Relaxed structures: Al6NP3Sb2

Hydrostatic pressure was applied to Al6NP3Sb2. The atoms and the lattice relaxed at each pressure.

Al6NP3Sb2 (P3m1), unstable to distortion according to a learned potential, relaxed in PBE (VASP):
{"group": "P3m1", "cell": {"a": 3.933, "c": 19.576}, "sites": [["Al", "1a", 0, 0, 0.0279], ["Al", "1a", 0, 0, 0.471], ["Al", "1b", "1/3", "2/3", 0.1464], ["Al", "1b", "1/3", "2/3", 0.6684], ["Al", "1c", "2/3", "1/3", 0.3101], ["Al", "1c", "2/3", "1/3", 0.8677], ["N", "1b", "1/3", "2/3", 0.0501], ["P", "1a", 0, 0, 0.3507], ["P", "1a", 0, 0, 0.9055], ["P", "1c", "2/3", "1/3", 0.1892], ["Sb", "1b", "1/3", "2/3", 0.5332], ["Sb", "1c", "2/3", "1/3", 0.7298]]}

Al6NP3Sb2 (P3m1), at 1.5 GPa, relaxed in r2SCAN (VASP):
{"group": "P3m1", "cell": {"a": 3.885, "c": 19.308}, "sites": [["Al", "1a", 0, 0, 0.027], ["Al", "1a", 0, 0, 0.4719], ["Al", "1b", "1/3", "2/3", 0.1465], ["Al", "1b", "1/3", "2/3", 0.6686], ["Al", "1c", "2/3", "1/3", 0.3106], ["Al", "1c", "2/3", "1/3", 0.8669], ["N", "1b", "1/3", "2/3", 0.0497], ["P", "1a", 0, 0, 0.351], ["P", "1a", 0, 0, 0.9051], ["P", "1c", "2/3", "1/3", 0.1892], ["Sb", "1b", "1/3", "2/3", 0.5336], ["Sb", "1c", "2/3", "1/3", 0.7298]]}

Al6NP3Sb2 (P3m1), at 1.5 GPa, relaxed in PBE (VASP):
{"group": "P3m1", "cell": {"a": 3.902, "c": 19.476}, "sites": [["Al", "1a", 0, 0, 0.0281], ["Al", "1a", 0, 0, 0.4707], ["Al", "1b", "1/3", "2/3", 0.1462], ["Al", "1b", "1/3", "2/3", 0.6683], ["Al", "1c", "2/3", "1/3", 0.3098], ["Al", "1c", "2/3", "1/3", 0.8681], ["N", "1b", "1/3", "2/3", 0.0496], ["P", "1a", 0, 0, 0.3504], ["P", "1a", 0, 0, 0.9058], ["P", "1c", "2/3", "1/3", 0.1891], ["Sb", "1b", "1/3", "2/3", 0.5334], ["Sb", "1c", "2/3", "1/3", 0.7305]]}

Al6NP3Sb2 (P3m1), at 3 GPa, relaxed in r2SCAN (VASP):
{"group": "P3m1", "cell": {"a": 3.859, "c": 19.222}, "sites": [["Al", "1a", 0, 0, 0.0272], ["Al", "1a", 0, 0, 0.4715], ["Al", "1b", "1/3", "2/3", 0.1464], ["Al", "1b", "1/3", "2/3", 0.6685], ["Al", "1c", "2/3", "1/3", 0.3104], ["Al", "1c", "2/3", "1/3", 0.8672], ["N", "1b", "1/3", "2/3", 0.0494], ["P", "1a", 0, 0, 0.3508], ["P", "1a", 0, 0, 0.9053], ["P", "1c", "2/3", "1/3", 0.1891], ["Sb", "1b", "1/3", "2/3", 0.5338], ["Sb", "1c", "2/3", "1/3", 0.7303]]}

Al6NP3Sb2 (P3m1), at 3 GPa, relaxed in PBE (VASP):
{"group": "P3m1", "cell": {"a": 3.871, "c": 19.389}, "sites": [["Al", "1a", 0, 0, 0.0285], ["Al", "1a", 0, 0, 0.4702], ["Al", "1b", "1/3", "2/3", 0.146], ["Al", "1b", "1/3", "2/3", 0.6681], ["Al", "1c", "2/3", "1/3", 0.3094], ["Al", "1c", "2/3", "1/3", 0.8686], ["N", "1b", "1/3", "2/3", 0.0492], ["P", "1a", 0, 0, 0.3501], ["P", "1a", 0, 0, 0.9063], ["P", "1c", "2/3", "1/3", 0.1888], ["Sb", "1b", "1/3", "2/3", 0.5337], ["Sb", "1c", "2/3", "1/3", 0.7312]]}

Al6NP3Sb2 (P3m1), at 4.5 GPa, relaxed in r2SCAN (VASP):
{"group": "P3m1", "cell": {"a": 3.833, "c": 19.144}, "sites": [["Al", "1a", 0, 0, 0.0275], ["Al", "1a", 0, 0, 0.4711], ["Al", "1b", "1/3", "2/3", 0.1463], ["Al", "1b", "1/3", "2/3", 0.6684], ["Al", "1c", "2/3", "1/3", 0.31], ["Al", "1c", "2/3", "1/3", 0.8676], ["N", "1b", "1/3", "2/3", 0.0491], ["P", "1a", 0, 0, 0.3505], ["P", "1a", 0, 0, 0.9058], ["P", "1c", "2/3", "1/3", 0.1888], ["Sb", "1b", "1/3", "2/3", 0.534], ["Sb", "1c", "2/3", "1/3", 0.7309]]}

Al6NP3Sb2 (P3m1), at 4.5 GPa, relaxed in PBE (VASP):
{"group": "P3m1", "cell": {"a": 3.841, "c": 19.315}, "sites": [["Al", "1a", 0, 0, 0.0287], ["Al", "1a", 0, 0, 0.4696], ["Al", "1b", "1/3", "2/3", 0.1458], ["Al", "1b", "1/3", "2/3", 0.668], ["Al", "1c", "2/3", "1/3", 0.309], ["Al", "1c", "2/3", "1/3", 0.869], ["N", "1b", "1/3", "2/3", 0.0488], ["P", "1a", 0, 0, 0.3498], ["P", "1a", 0, 0, 0.9067], ["P", "1c", "2/3", "1/3", 0.1885], ["Sb", "1b", "1/3", "2/3", 0.534], ["Sb", "1c", "2/3", "1/3", 0.732]]}

Al6NP3Sb2 (P3m1), at 6 GPa, relaxed in r2SCAN (VASP):
{"group": "P3m1", "cell": {"a": 3.809, "c": 19.074}, "sites": [["Al", "1a", 0, 0, 0.0278], ["Al", "1a", 0, 0, 0.4706], ["Al", "1b", "1/3", "2/3", 0.1461], ["Al", "1b", "1/3", "2/3", 0.6682], ["Al", "1c", "2/3", "1/3", 0.3096], ["Al", "1c", "2/3", "1/3", 0.868], ["N", "1b", "1/3", "2/3", 0.0487], ["P", "1a", 0, 0, 0.3503], ["P", "1a", 0, 0, 0.9061], ["P", "1c", "2/3", "1/3", 0.1886], ["Sb", "1b", "1/3", "2/3", 0.5342], ["Sb", "1c", "2/3", "1/3", 0.7315]]}

Al6NP3Sb2 (P3m1), at 6 GPa, relaxed in PBE (VASP):
{"group": "P3m1", "cell": {"a": 3.814, "c": 19.249}, "sites": [["Al", "1a", 0, 0, 0.0289], ["Al", "1a", 0, 0, 0.4692], ["Al", "1b", "1/3", "2/3", 0.1456], ["Al", "1b", "1/3", "2/3", 0.6679], ["Al", "1c", "2/3", "1/3", 0.3086], ["Al", "1c", "2/3", "1/3", 0.8692], ["N", "1b", "1/3", "2/3", 0.0485], ["P", "1a", 0, 0, 0.3496], ["P", "1a", 0, 0, 0.9071], ["P", "1c", "2/3", "1/3", 0.1884], ["Sb", "1b", "1/3", "2/3", 0.5343], ["Sb", "1c", "2/3", "1/3", 0.7327]]}
